Relaxed structures: KZnF3

In KZnF3, every Zn atom was replaced by Mg or Ca. Each began in the structure of KZnF3, and the atoms and the lattice relaxed within its symmetry.

KZnF3 (Pm-3m), relaxed in PBEsol (Quantum ESPRESSO):
{"group": "Pm-3m", "cell": {"a": 4.047}, "sites": [["F", "3c", 0, 0.5, 0.5], ["K", "1a", 0, 0, 0], ["Zn", "1b", 0.5, 0.5, 0.5]]}

KZnF3 (Pm-3m), relaxed in LDA (VASP):
{"group": "Pm-3m", "cell": {"a": 3.982}, "sites": [["F", "3c", 0, 0.5, 0.5], ["K", "1a", 0, 0, 0], ["Zn", "1b", 0.5, 0.5, 0.5]]}

KCaF3 (Pm-3m), unstable to distortion according to a learned potential, relaxed in PBEsol (Quantum ESPRESSO):
{"group": "Pm-3m", "cell": {"a": 4.403}, "sites": [["Ca", "1b", 0.5, 0.5, 0.5], ["F", "3c", 0, 0.5, 0.5], ["K", "1a", 0, 0, 0]]}
